Relaxed structures: La2AuGa7

One point defect at a time was put into La2AuGa7: Ga vacancy (site 1 of 5); La vacancy; Ga-on-La antisite. The perfect cell has 30 atoms. Its lattice was held, and the atoms relaxed.

La2AuGa7 (P-4m2), relaxed in r2SCAN:
{"group": "P-4m2", "cell": {"a": 4.405, "c": 10.49}, "sites": [["Au", "1a", 0, 0, 0], ["Ga", "1b", 0.5, 0.5, 0], ["Ga", "1c", 0.5, 0.5, 0.5], ["Ga", "1d", 0, 0, 0.5], ["Ga", "2g", 0, 0.5, 0.132], ["Ga", "2g", 0, 0.5, 0.3676], ["La", "2g", 0, 0.5, 0.7527]]}

La2AuGa7 (P-4m2), relaxed in PBEsol:
{"group": "P-4m2", "cell": {"a": 4.359, "c": 10.436}, "sites": [["Au", "1a", 0, 0, 0], ["Ga", "1b", 0.5, 0.5, 0], ["Ga", "1c", 0.5, 0.5, 0.5], ["Ga", "1d", 0, 0, 0.5], ["Ga", "2g", 0, 0.5, 0.1324], ["Ga", "2g", 0, 0.5, 0.3668], ["La", "2g", 0, 0.5, 0.7517]]}

A neutral Ga vacancy (site 1 of 5) in La2AuGa7 (P-4m2), 30-atom cell, relaxed in r2SCAN:
{"group": "C222", "cell": {"a": 6.23, "b": 18.689, "c": 10.49}, "sites": [["Au", "2a", 0, 0, 0], ["Au", "4g", 0, 0.3344, 0], ["Ga", "2c", 0, 0.5, 0.5], ["Ga", "2d", 0, 0, 0.5], ["Ga", "4g", 0, 0.1627, 0], ["Ga", "4h", 0, 0.1658, 0.5], ["Ga", "4h", 0, 0.3345, 0.5], ["Ga", "4k", 0.25, 0.25, 0.128], ["Ga", "4k", 0.25, 0.25, 0.3675], ["Ga", "8l", 0.2268, 0.4247, 0.8803], ["Ga", "8l", 0.2498, 0.4166, 0.638], ["La", "4k", 0.25, 0.25, 0.7531], ["La", "8l", 0.2467, 0.0839, 0.2485]]}

A neutral Ga vacancy (site 1 of 5) in La2AuGa7 (P-4m2), 30-atom cell, relaxed in PBEsol:
{"group": "C222", "cell": {"a": 6.165, "b": 18.494, "c": 10.436}, "sites": [["Au", "2a", 0, 0, 0], ["Au", "4g", 0, 0.334, 0], ["Ga", "2c", 0, 0.5, 0.5], ["Ga", "2d", 0, 0, 0.5], ["Ga", "4g", 0, 0.157, 0], ["Ga", "4h", 0, 0.1659, 0.5], ["Ga", "4h", 0, 0.3347, 0.5], ["Ga", "4k", 0.25, 0.25, 0.1257], ["Ga", "4k", 0.25, 0.25, 0.3659], ["Ga", "8l", 0.1988, 0.4338, 0.8855], ["Ga", "8l", 0.2489, 0.4166, 0.6425], ["La", "4k", 0.25, 0.25, 0.7547], ["La", "8l", 0.2433, 0.085, 0.2535]]}

A neutral La vacancy in La2AuGa7 (P-4m2), 30-atom cell, relaxed in r2SCAN:
29
Lattice="4.405 4.405 0 -8.81 4.405 0 0 0 10.49" pbc="T T T"
Au -4.405 4.405 0.035
Ga -2.203 6.608 0.017
Ga -2.15 2.176 0.055
Ga 2.15 2.229 0.055
Ga -6.659 4.44 1.387
Ga -2.151 4.37 1.387
Ga 2.203 4.405 1.404
La -4.422 6.619 2.651
La 0.017 6.596 2.651
Ga -6.634 4.425 3.861
Ga -2.176 4.385 3.861
Ga 2.203 4.405 3.851
Ga -0.009 0.053 5.209
Ga -2.156 2.197 5.207
Ga 2.156 2.208 5.207
Ga 0.009 4.352 5.209
Ga -4.405 4.405 5.256
Ga -2.203 6.608 5.254
Ga -4.429 6.634 6.615
Ga 0.024 6.581 6.615
Ga 0 2.203 6.658
La -6.612 4.406 7.86
La -2.198 4.404 7.86
La 2.203 4.405 7.853
Ga -4.381 2.233 9.104
Ga 0 2.203 9.114
Ga -4.429 6.577 9.104
Au 0.015 4.431 10.457
Au -4.42 8.784 10.457

A neutral La vacancy in La2AuGa7 (P-4m2), 30-atom cell, relaxed in PBEsol:
29
Lattice="4.359 4.359 0 -8.7181 4.359 0 0 0 10.4361" pbc="T T T"
Ga -2.15 2.155 0.04
Ga 2.15 2.204 0.04
Au -4.359 4.359 0.04
Ga -2.18 6.539 0.019
Ga -2.126 4.323 1.385
Ga -6.592 4.395 1.385
Ga 2.18 4.359 1.398
La -4.364 6.542 2.644
La 0.005 6.535 2.644
Ga -2.155 4.339 3.835
Ga -6.563 4.379 3.835
Ga 2.18 4.359 3.822
Ga -0.009 0.043 5.188
Ga -2.144 2.172 5.189
Ga 2.144 2.187 5.189
Ga 0.009 4.316 5.188
Ga -4.359 4.359 5.23
Ga -2.18 6.539 5.228
Ga 0 2.18 6.635
Ga 0.021 6.513 6.589
Ga -4.38 6.564 6.589
La -6.544 4.36 7.812
La -2.174 4.358 7.812
La 2.18 4.359 7.813
Ga -4.346 2.216 9.044
Ga -4.372 6.502 9.044
Ga 0 2.18 9.07
Au 0.017 4.393 10.404
Au -4.376 8.684 10.404

A neutral Ga-on-La antisite in La2AuGa7 (P-4m2), 30-atom cell, relaxed in r2SCAN:
30
Lattice="4.405 4.405 0 -8.81 4.405 0 0 0 10.49" pbc="T T T"
Ga -2.243 2.165 0.009
Au -4.405 4.405 0.032
Ga -6.567 6.645 0.009
Ga -2.203 6.608 0.053
Ga -6.634 4.445 1.396
Ga -2.176 4.365 1.396
Ga 2.203 4.405 1.447
Ga 0 2.203 2.165
La -4.412 6.614 2.677
La 0.007 6.601 2.677
Ga -6.624 4.422 3.873
Ga -2.186 4.388 3.873
Ga 2.203 4.405 3.898
Ga 0.008 0.056 5.232
Ga -2.155 2.209 5.229
Ga 2.155 2.196 5.229
Ga -0.008 4.349 5.232
Ga -4.405 4.405 5.281
Ga -2.203 6.608 5.263
Ga -4.42 6.637 6.623
Ga 0.015 6.578 6.623
Ga 0 2.203 6.688
La -6.611 4.412 7.898
La -2.199 4.398 7.898
La 2.203 4.405 7.853
Ga -4.44 2.229 9.093
Ga -4.37 6.581 9.093
Ga 0 2.203 9.152
Au 0.027 4.441 10.485
Au -4.432 8.774 10.485

A neutral Ga-on-La antisite in La2AuGa7 (P-4m2), 30-atom cell, relaxed in PBEsol:
30
Lattice="4.359 4.359 0 -8.7181 4.359 0 0 0 10.4361" pbc="T T T"
Ga -2.222 2.139 -0.001
Au -4.359 4.359 0.031
Ga -6.496 6.579 -0.001
Ga -2.18 6.539 0.055
Ga -2.149 4.312 1.389
Ga -6.569 4.406 1.389
Ga 2.18 4.359 1.441
Ga 0 2.18 2.256
La -4.359 6.54 2.661
La 0 6.537 2.661
Ga -2.166 4.34 3.839
Ga -6.552 4.378 3.839
Ga 2.18 4.359 3.868
Ga 0.009 0.049 5.204
Ga -2.143 2.186 5.207
Ga 2.143 2.173 5.207
Ga -0.009 4.31 5.204
Ga -4.359 4.359 5.249
Ga -2.18 6.539 5.23
Ga 0.011 6.511 6.594
Ga -4.37 6.567 6.594
Ga 0 2.18 6.66
La -6.542 4.367 7.846
La -2.176 4.351 7.846
La 2.18 4.359 7.806
Ga -4.399 2.208 9.035
Ga -4.319 6.51 9.035
Ga 0 2.18 9.103
Au 0.028 4.397 10.431
Au -4.387 8.68 10.431
